Relaxed structures: InWO4F

One point defect at a time was put into InWO4F: O vacancy (site 1 of 3); W vacancy. The perfect cell has 42 atoms. Its lattice was held, and the atoms relaxed.

InWO4F (C2/m), relaxed in r2SCAN+D3(BJ)-ATM:
{"group": "C2/m", "cell": {"a": 9.044, "b": 7.117, "c": 8.184, "beta": 117.03}, "sites": [["F", "4i", 0.0807, 0, 0.9021], ["In", "4i", 0.1797, 0, 0.1893], ["O", "4i", 0.0646, 0.5, 0.7356], ["O", "4i", 0.22, 0, 0.4674], ["O", "8j", 0.1749, 0.2974, 0.1897], ["W", "4i", 0.1416, 0.5, 0.2941]]}

A neutral O vacancy (site 1 of 3) in InWO4F (C2/m), 42-atom cell, relaxed in HSE06 (doubtful: the result may have an error that comes from the set-up or the analysis):
41
Lattice="-4.3678 0 7.608 4.9158 0 7.5415 -4.6418 10.668 0.0333" pbc="T T T"
O -4.088 8.503 1.748
In 0.677 0 1.938
O -1.902 3.628 2.057
W -0.154 3.669 2.287
O 0.199 3.822 4.011
O -4.443 6.847 4.045
W 0.553 0 4.98
W -4.265 3.55 5.315
O 2.24 0 5.424
O -0.298 1.459 5.426
O -2.512 3.563 5.521
O -4.94 9.209 5.459
In -0.469 3.569 6.013
O -0.336 5.698 6.05
In -5.111 7.099 6.046
O -0.297 8.561 6.046
O -4.978 4.97 6.083
F 1.399 3.423 6.97
F -3.243 7.245 7.003
F -3.208 0 7.417
F -0.904 3.412 8.063
F -5.546 7.256 8.096
F 3.738 0 8.281
O -3.81 5.05 9.046
O 0.832 5.618 9.012
In 0.978 3.515 9.061
In -3.664 7.153 9.094
O 0.928 1.43 9.26
O -3.814 2.165 9.322
O -3.714 9.238 9.293
O -1.628 7.04 9.632
O -1.512 0 9.775
W 0.12 6.999 9.861
W 0.222 0 10.024
O 0.291 3.559 11.122
O -4.351 7.109 11.155
O 0.565 0 11.765
W -3.991 7.118 12.89
O -2.238 7.105 13.095
O -0.023 2.107 13.621
In -0.08 0 13.854

A neutral O vacancy (site 1 of 3) in InWO4F (C2/m), 42-atom cell, relaxed in PBEsol (doubtful: the result may have an error that comes from the set-up or the analysis):
41
Lattice="-4.3091 0 7.5629 4.9024 0 7.5285 -4.6058 10.6731 0.0172" pbc="T T T"
O -4.04 8.503 1.699
In 0.657 0 1.951
O -1.889 3.646 2.084
W -0.128 3.682 2.277
O 0.27 3.84 4.005
O -4.335 6.833 4.022
W 0.558 0 4.932
W -4.238 3.553 5.278
O 2.243 0 5.404
O -0.302 1.463 5.384
O -4.907 9.21 5.401
O -2.474 3.564 5.457
In -0.439 3.573 5.988
In -5.044 7.1 6.005
O -0.302 8.566 6.047
O -4.948 4.975 6.07
O -0.343 5.699 6.053
F 1.436 3.409 6.935
F -3.17 7.264 6.952
F -3.134 0 7.394
F -0.9 3.395 8.033
F -5.506 7.278 8.05
F 3.703 0 8.28
O 0.874 5.615 8.936
In 0.99 3.515 9.025
O -3.732 5.058 8.954
In -3.616 7.158 9.042
O 0.991 1.432 9.217
O -3.743 2.17 9.244
O -3.615 9.241 9.234
O -1.592 7.027 9.63
O -1.461 0 9.751
W 0.169 6.991 9.823
W 0.281 0 9.998
O 0.27 3.561 11.067
O -4.336 7.112 11.085
O 0.636 0 11.749
W -3.941 7.12 12.824
O -2.177 7.109 13.003
O -0.005 2.107 13.593
In -0.022 0 13.82

A neutral O vacancy (site 1 of 3) in InWO4F (C2/m), 42-atom cell, relaxed in r2SCAN (doubtful: the result may have an error that comes from the set-up or the analysis):
41
Lattice="-4.0966 0 7.2863 5.0666 0 7.4844 -4.5816 10.6817 -0.0991" pbc="T T T"
O -3.885 8.522 1.512
In 0.759 0 1.91
O -1.763 3.638 1.924
O -4.242 6.825 3.801
O 0.34 3.856 3.9
W 0.637 0 4.919
W -4.144 3.558 5.108
W 0.437 7.124 5.207
O -4.812 9.215 5.24
O -0.231 1.466 5.339
O -2.389 3.58 5.34
O 2.318 0 5.41
In -4.938 7.104 5.786
In -0.357 3.578 5.885
O -4.874 4.976 5.879
O -0.293 5.706 5.978
O -0.23 8.572 5.982
F -2.996 7.244 6.605
F 1.585 3.438 6.704
F -2.943 0 7.053
F -5.256 7.267 7.85
F -0.675 3.415 7.949
F 3.91 0 8.312
O -3.386 5.05 8.584
O 1.195 5.632 8.683
In -3.298 7.155 8.707
In 1.284 3.527 8.806
O -3.296 9.248 8.835
O 1.286 1.434 8.934
O -3.4 2.159 8.897
O -1.278 7.044 9.309
O -1.157 0 9.429
W -4.106 3.677 9.455
W 0.476 7.005 9.554
W 0.58 0 9.707
O -4.01 7.124 10.747
O 0.572 3.558 10.846
O 0.91 0 11.461
O -1.904 7.101 12.725
O 0.255 2.109 13.368
In 0.268 0 13.54

A neutral O vacancy (site 1 of 3) in InWO4F (C2/m), 42-atom cell, relaxed in r2SCAN+D3(BJ)-ATM (doubtful: the result may have an error that comes from the set-up or the analysis):
41
Lattice="-3.9572 0 7.1637 5.0823 0 7.462 -4.5197 10.6748 -0.1491" pbc="T T T"
O -3.77 8.522 1.433
In 0.783 0 1.903
O -1.694 3.642 1.902
O -4.097 6.803 3.714
O 0.423 3.871 3.864
W 0.65 0 4.896
W -4.08 3.558 5.017
O -2.326 3.59 5.238
W 0.439 7.117 5.166
O -4.74 9.206 5.15
O -0.22 1.469 5.299
O 2.327 0 5.397
In -4.83 7.096 5.682
In -0.31 3.578 5.831
O -4.804 4.972 5.799
O -0.284 5.703 5.949
O -0.204 8.569 5.953
F -2.872 7.239 6.458
F 1.647 3.436 6.607
F -2.801 0 6.919
F -5.108 7.264 7.748
F -0.589 3.411 7.897
F 3.945 0 8.319
O -3.188 5.044 8.409
O 1.332 5.63 8.559
In -3.133 7.147 8.562
O -3.208 2.152 8.746
In 1.386 3.528 8.711
O -3.097 9.238 8.662
O 1.423 1.437 8.811
O -1.132 7.032 9.215
O -1.003 0 9.315
W -3.897 3.678 9.3
W 0.623 6.996 9.449
W 0.733 0 9.59
O -3.88 7.122 10.586
O 0.64 3.553 10.735
O 1.069 0 11.344
O -1.763 7.085 12.551
O 0.359 2.105 13.265
In 0.411 0 13.416

A neutral W vacancy in InWO4F (C2/m), 42-atom cell, spin-polarized, relaxed in HSE06:
41
Lattice="-4.3678 0 7.608 4.9158 0 7.5415 -4.6418 10.668 0.0333" pbc="T T T"
In 0.575 0 1.524
O -4.036 8.477 1.524
O -1.856 3.556 2.072
W -0.113 3.549 2.329
O -0.307 0 3.381
O 0.22 3.453 4.079
O -4.422 7.215 4.112
O 1.911 0 5.234
W -4.193 3.498 5.354
O -2.439 3.371 5.623
O 0.376 1.029 5.977
O -4.838 4.994 6.044
O -0.197 5.674 6.01
O -0.411 8.537 6.009
O -4.266 9.639 6.011
In 3.91 0 6.063
In -0.397 3.556 6.057
In -5.039 7.112 6.09
F 1.455 3.488 7.023
F -3.451 0 7.057
F -3.186 7.18 7.056
F 3.531 0 8.105
F -0.86 3.496 8.086
F -5.502 7.172 8.12
O -3.762 2.191 9.098
In 1.02 3.526 9.106
In -3.622 7.142 9.139
O 0.804 1.44 9.188
O 0.855 5.635 9.237
O -3.838 9.228 9.222
O -3.787 5.033 9.271
O -1.68 0 9.491
O -1.582 7.112 9.646
W 0.034 0 9.869
W 0.161 7.119 9.904
O 0.413 3.529 11.161
O -4.229 7.139 11.194
O 0.225 0 11.625
W -3.919 7.17 12.928
O -2.165 7.297 13.197
O -0.137 2.131 13.584

A neutral W vacancy in InWO4F (C2/m), 42-atom cell, spin-polarized, relaxed in PBEsol (doubtful: this method may have relaxed the cell to another structure than the given one):
41
Lattice="-4.3091 0 7.5629 4.9024 0 7.5285 -4.6058 10.6731 0.0172" pbc="T T T"
In 0.653 0 1.575
O -4.05 8.562 1.58
O -1.86 3.618 2.097
W -0.105 3.589 2.288
O 0.391 0 3.83
O 0.291 3.596 4.022
O -4.315 7.077 4.039
W -4.189 3.559 5.317
O 1.816 0 5.365
O -2.423 3.391 5.539
O 0.072 1.054 5.591
O -4.533 9.619 5.608
In -0.363 3.396 5.999
O -4.782 5.077 6.033
O -0.176 5.597 6.015
In -4.969 7.277 6.016
O -0.429 8.507 6.012
In 3.873 0 6.112
F -3.395 0 7.028
F 1.488 3.395 6.99
F -3.118 7.278 7.007
F -0.866 3.389 8.045
F -5.472 7.284 8.062
F 3.582 0 8.223
O 0.907 5.657 9.048
O -3.754 2.111 9.126
In 1.006 3.536 9.059
O -3.699 5.016 9.065
In -3.599 7.137 9.076
O 0.951 1.443 9.233
O -3.655 9.23 9.25
O -1.565 0 9.41
O -1.563 7.055 9.643
W 0.192 7.084 9.834
W 0.14 0 9.878
O 0.361 3.612 11.1
O -4.245 7.061 11.117
O 0.264 0 11.648
W -3.893 7.114 12.863
O -2.126 7.282 13.084
O -0.132 2.166 13.557

A neutral W vacancy in InWO4F (C2/m), 42-atom cell, spin-polarized, relaxed in r2SCAN (doubtful: this method may have relaxed the cell to another structure than the given one):
41
Lattice="-4.0966 0 7.2863 5.0666 0 7.4844 -4.5816 10.6817 -0.0991" pbc="T T T"
O -3.885 8.539 1.325
In 0.7 0 1.544
O -1.739 3.595 1.932
O 0.099 0 3.622
O -4.22 7.125 3.825
O 0.362 3.557 3.924
O 2.015 0 5.201
W -4.082 3.539 5.152
W 0.5 7.143 5.251
O -2.321 3.39 5.427
O -4.252 9.639 5.586
O 0.33 1.043 5.685
O -4.709 5.048 5.848
In -4.859 7.215 5.802
In -0.277 3.466 5.901
O -0.127 5.634 5.947
O -0.346 8.526 5.957
In 3.963 0 6.129
F -3.214 0 6.719
F -2.945 7.226 6.659
F 1.637 3.456 6.758
F -5.231 7.266 7.853
F -0.649 3.416 7.953
F 3.759 0 8.234
O -3.4 2.143 8.71
O -3.372 5.031 8.728
In -3.285 7.148 8.749
In 1.297 3.534 8.848
O 1.209 5.65 8.827
O -3.384 9.241 8.831
O 1.198 1.441 8.93
O -1.304 0 9.172
O -1.254 7.087 9.318
W -4.086 3.582 9.464
W 0.409 0 9.603
W 0.495 7.1 9.564
O -3.914 7.104 10.791
O 0.668 3.577 10.89
O 0.579 0 11.367
O -1.836 7.291 12.812
O 0.139 2.155 13.342
